Relaxed structures: Ta2OsIr2NiZn2

Hydrostatic pressure was applied to Ta2OsIr2NiZn2. The atoms and the lattice relaxed at each pressure.

Ta2OsIr2NiZn2 (C222), relaxed in r2SCAN (VASP):
{"group": "C222", "cell": {"a": 5.846, "b": 17.452, "c": 6.822}, "sites": [["Ir", "2a", 0, 0, 0], ["Ir", "2c", 0, 0.5, 0.5], ["Ir", "4g", 0, 0.3341, 0], ["Ir", "4h", 0, 0.1677, 0.5], ["Ni", "2b", 0, 0.5, 0], ["Ni", "4h", 0, 0.3325, 0.5], ["Os", "2d", 0, 0, 0.5], ["Os", "4g", 0, 0.1666, 0], ["Ta", "4k", 0.25, 0.25, 0.2462], ["Ta", "8l", 0.2487, 0.0833, 0.7498], ["Zn", "4k", 0.25, 0.25, 0.7429], ["Zn", "8l", 0.2398, 0.4167, 0.2504]]}

Ta2OsIr2NiZn2 (C222), relaxed in PBEsol (VASP):
{"group": "C222", "cell": {"a": 5.777, "b": 17.269, "c": 6.878}, "sites": [["Ir", "2a", 0, 0, 0], ["Ir", "2c", 0, 0.5, 0.5], ["Ir", "4g", 0, 0.334, 0], ["Ir", "4h", 0, 0.1678, 0.5], ["Ni", "2b", 0, 0.5, 0], ["Ni", "4h", 0, 0.3324, 0.5], ["Os", "2d", 0, 0, 0.5], ["Os", "4g", 0, 0.1665, 0], ["Ta", "4k", 0.25, 0.25, 0.2466], ["Ta", "8l", 0.2491, 0.0833, 0.7497], ["Zn", "4k", 0.25, 0.25, 0.7438], ["Zn", "8l", 0.2402, 0.4167, 0.2506]]}

Ta2OsIr2NiZn2 (C222), at 5 GPa, relaxed in r2SCAN (VASP):
{"group": "C222", "cell": {"a": 5.804, "b": 17.331, "c": 6.79}, "sites": [["Ir", "2b", 0, 0.5, 0], ["Ir", "2d", 0, 0, 0.5], ["Ir", "4g", 0, 0.166, 0], ["Ir", "4h", 0, 0.3323, 0.5], ["Ni", "2a", 0, 0, 0], ["Ni", "4h", 0, 0.1674, 0.5], ["Os", "2c", 0, 0.5, 0.5], ["Os", "4g", 0, 0.3333, 0], ["Ta", "4k", 0.25, 0.25, 0.7528], ["Ta", "8l", 0.2496, 0.4167, 0.25], ["Zn", "4k", 0.25, 0.25, 0.2573], ["Zn", "8l", 0.2402, 0.0833, 0.7497]]}

Ta2OsIr2NiZn2 (C222), at 5 GPa, relaxed in PBEsol (VASP):
{"group": "C222", "cell": {"a": 5.735, "b": 17.147, "c": 6.849}, "sites": [["Ir", "2a", 0, 0, 0], ["Ir", "2c", 0, 0.5, 0.5], ["Ir", "4g", 0, 0.334, 0], ["Ir", "4h", 0, 0.1677, 0.5], ["Ni", "2b", 0, 0.5, 0], ["Ni", "4h", 0, 0.3327, 0.5], ["Os", "2d", 0, 0, 0.5], ["Os", "4g", 0, 0.1667, 0], ["Ta", "4k", 0.25, 0.25, 0.2477], ["Ta", "8l", 0.2498, 0.0833, 0.7499], ["Zn", "4k", 0.25, 0.25, 0.7435], ["Zn", "8l", 0.2406, 0.4167, 0.2504]]}

Ta2OsIr2NiZn2 (C222), at 10 GPa, relaxed in r2SCAN (VASP):
{"group": "C222", "cell": {"a": 5.765, "b": 17.221, "c": 6.76}, "sites": [["Ir", "2a", 0, 0, 0], ["Ir", "2c", 0, 0.5, 0.5], ["Ir", "4g", 0, 0.334, 0], ["Ir", "4h", 0, 0.1676, 0.5], ["Ni", "2b", 0, 0.5, 0], ["Ni", "4h", 0, 0.3328, 0.5], ["Os", "2d", 0, 0, 0.5], ["Os", "4g", 0, 0.1668, 0], ["Ta", "4k", 0.25, 0.25, 0.2482], ["Ta", "8l", 0.2497, 0.4167, 0.7501], ["Zn", "4k", 0.25, 0.25, 0.7427], ["Zn", "8l", 0.2406, 0.4167, 0.2502]]}

Ta2OsIr2NiZn2 (C222), at 10 GPa, relaxed in PBEsol (VASP):
{"group": "C222", "cell": {"a": 5.695, "b": 17.032, "c": 6.825}, "sites": [["Ir", "2a", 0, 0, 0], ["Ir", "2c", 0, 0.5, 0.5], ["Ir", "4g", 0, 0.334, 0], ["Ir", "4h", 0, 0.1677, 0.5], ["Ni", "2b", 0, 0.5, 0], ["Ni", "4h", 0, 0.3329, 0.5], ["Os", "2d", 0, 0, 0.5], ["Os", "4g", 0, 0.1668, 0], ["Ta", "4k", 0.25, 0.25, 0.2487], ["Ta", "8l", 0.2495, 0.4167, 0.75], ["Zn", "4k", 0.25, 0.25, 0.7432], ["Zn", "8l", 0.2409, 0.4167, 0.2502]]}

Ta2OsIr2NiZn2 (C222), at 15 GPa, relaxed in r2SCAN (VASP):
{"group": "C222", "cell": {"a": 5.73, "b": 17.119, "c": 6.733}, "sites": [["Ir", "2a", 0, 0, 0], ["Ir", "2c", 0, 0.5, 0.5], ["Ir", "4g", 0, 0.3339, 0], ["Ir", "4h", 0, 0.1676, 0.5], ["Ni", "2b", 0, 0.5, 0], ["Ni", "4h", 0, 0.333, 0.5], ["Os", "2d", 0, 0, 0.5], ["Os", "4g", 0, 0.1668, 0], ["Ta", "4k", 0.25, 0.25, 0.249], ["Ta", "8l", 0.249, 0.4167, 0.7502], ["Zn", "4k", 0.25, 0.25, 0.7426], ["Zn", "8l", 0.2407, 0.4167, 0.2501]]}

Ta2OsIr2NiZn2 (C222), at 15 GPa, relaxed in PBEsol (VASP):
{"group": "C222", "cell": {"a": 5.658, "b": 16.924, "c": 6.803}, "sites": [["Ir", "2a", 0, 0, 0], ["Ir", "2c", 0, 0.5, 0.5], ["Ir", "4g", 0, 0.3339, 0], ["Ir", "4h", 0, 0.1676, 0.5], ["Ni", "2b", 0, 0.5, 0], ["Ni", "4h", 0, 0.333, 0.5], ["Os", "2d", 0, 0, 0.5], ["Os", "4g", 0, 0.1669, 0], ["Ta", "4k", 0.25, 0.25, 0.2495], ["Ta", "8l", 0.2489, 0.4167, 0.7501], ["Zn", "4k", 0.25, 0.25, 0.7429], ["Zn", "8l", 0.2412, 0.4167, 0.2501]]}
